Computed properties of NaLiNb2O4 (P-6m2)

This crystal was derived from LiNbO2 (P63/mmc) by making a 2 + 2 superlattice of Li and Na (0001) planes.

Method
The geometry is from PBEsol (VASP, 520 eV cutoff) under symmetry constraints. Single-point runs followed with G0W0@r2SCAN (VASP).

Computing times, on virtual CPUs of a shared Intel Xeon server
Method | k-points | One run
PBEsol (VASP) | 9×9×1 | 3 min on 1 CPU
r2SCAN (VASP) | 9×9×1 | 5.1 min on 1 CPU
MGGAC (VASP) | 9×9×1 | 3.3 min on 1 CPU
PBEsol0 (VASP) | 5×5×1 | 13 min on 8 CPUs
HSE06 (VASP) | 5×5×1 | 14 min on 8 CPUs
G0W0@r2SCAN (VASP) | 6×6×1 | 21 min on 16 CPUs
One run is the wall time to compute the 16-atom cell from scratch, at fixed geometry with those k-points, plus any analysis of its bands, orbitals and charges, which differs between methods.

The G0W0@r2SCAN k-mesh misses a band edge, which was reached by a step of 0.10 eV along the PBEsol bands. For the thermal conductivity, force constants were fitted to randomly displaced supercells, with k-meshes of their own, for the phonons' Boltzmann equation with three-phonon, four-phonon and isotope scattering. The crystal is perfect, ordered and at its 0 K volume, and conduction and scattering by electrons are left out. With r2SCAN or PBEsol, half of about 90 measured crystals came within a fifth and nine in ten within a factor of 2, not counting the softest and most anharmonic, for which no value is given. Where no program gave Born charges under r2SCAN, PBEsol's were used, which in eleven tests changed a value by up to 4%. Where vibrations are sensitive to thermal motion, as here, PBEsol has typically come out a sixth too low. A random alloy can conduct several times less than an ordered one, and tens of times less if its masses differ widely. A learned potential lacks long-range dipole forces, and is typically 10 to 25% from DFT.

Structure
The crystal is hexagonal (P-6m2). Its primitive cell in POSCAR format:
NaLiNb2O4
1.0
2.9189 0 0
-1.4595 2.5279 0
0 0 21.9148
Na Li O Nb
2 2 8 4
Direct
0 0 0.9932
0 0 0.2568
0 0 0.5069
0 0 0.7431
0.6667 0.3333 0.3293
0.6667 0.3333 0.8016
0.3333 0.6667 0.1844
0.3333 0.6667 0.6847
0.3333 0.6667 0.0656
0.3333 0.6667 0.5653
0.6667 0.3333 0.4484
0.6667 0.3333 0.9207
0.6667 0.3333 0.125
0.6667 0.3333 0.625
0.3333 0.6667 0.3887
0.3333 0.6667 0.8613

Properties
Property | PBEsol | G0W0@r2SCAN
Band gap (eV) | 1.52 | 2.37
Formation energy (eV/atom) | −2.444 | n/a
Volume per atom (Å³) | 10.11 | n/a
Mean lattice thermal conductivity at 300 K (W/(m K)) | 18.8 | n/a

In PBEsol the gap is indirect; the valence edge is mainly Nb d and O p; the conduction edge is mainly Nb d. The hybrid PBEsol0 in the program VASP disagrees on the band gap, giving 3.08 eV.

Stability
At 0 K, PBEsol finds no imaginary vibration at the zone centre.